Nb5CrMn4 (P4/mmm)

The starting structure is a calculated one from the Alexandria database (agm003649037).

Structure relaxed by r2SCAN in our DFT code. Also run on that structure: the hybrid HSE06 (our DFT code). Relaxed separately: PBEsol (our DFT code) and the machine-learned potential PET-OMat-S.

Computing times, on virtual CPUs of a shared AMD EPYC server
Method | k-points | One run
r2SCAN (our DFT code) | 11×11×2 | 2 min on 1 CPU
r2SCAN (VASP) | 11×11×2 | not given
PBEsol (our DFT code) | 11×11×2 | 81 s on 1 CPU
r2SCAN+rVV10 (our DFT code) | 11×11×2 | 88 s on 1 CPU
HSE06 (our DFT code) | 10×10×2 | 53 s on 12 CPUs
HSE12 (our DFT code) | 10×10×2 | 80 s on 12 CPUs
PET-OMat-S | n/a | under 1 s on 1 CPU
One run is the wall time to compute the 10-atom cell from scratch, at fixed geometry with those k-points, plus any analysis of its bands, orbitals and charges, which differs between methods.

r2SCAN tends to overstate a metal's moments. The formation energy's elemental references include antiferromagnetic fcc Mn. HSE06 tends to make a metal's bands too wide and its moments too large, so a GGA is often nearer to measurement. The density of states is a broadened average over interpolated bands, and can be 20% or more from the value at the Fermi level itself. The spins were started parallel, and another order may lie lower.

The crystal is tetragonal (P4/mmm). Its primitive cell in extended XYZ format, in Å:
10
Lattice="3.0596 0 0 0 3.0596 0 0 0 15.3313" pbc="T T T"
Cr 1.53 1.53 7.666
Mn 1.53 1.53 1.522
Mn 1.53 1.53 13.809
Mn 1.53 1.53 4.565
Mn 1.53 1.53 10.766
Nb 0 0 0
Nb 0 0 3.048
Nb 0 0 12.284
Nb 0 0 6.098
Nb 0 0 9.233

Property | r2SCAN | HSE06 | PBEsol | PET-OMat-S
Formation energy (eV/atom) | 0.036 | n/a | −0.110 | −0.100
Spin moment per atom (μB) | 0.08 | 0.10 | 0.03 | n/a
Volume per atom (Å³) | 14.35 | n/a | 13.97 | 14.59
Bulk modulus (GPa) | n/a | n/a | 234 | 205
Density of states at E_F (states/eV per atom) | 0.42 | 0.30 | 0.61 | n/a
Shear modulus (GPa) | n/a | n/a | 80 | 81
Debye temperature from elasticity (K) | n/a | n/a | 421 | 423
Highest phonon at Γ (cm⁻¹) | n/a | n/a | 297 | 295

It has no band gap in r2SCAN, and the states at the Fermi level are mainly Mn d and Nb d. It has none in HSE06 or HSE12 either.

At 0 K, PBEsol finds no imaginary vibration at the zone centre. In r2SCAN it is unstable against its elements.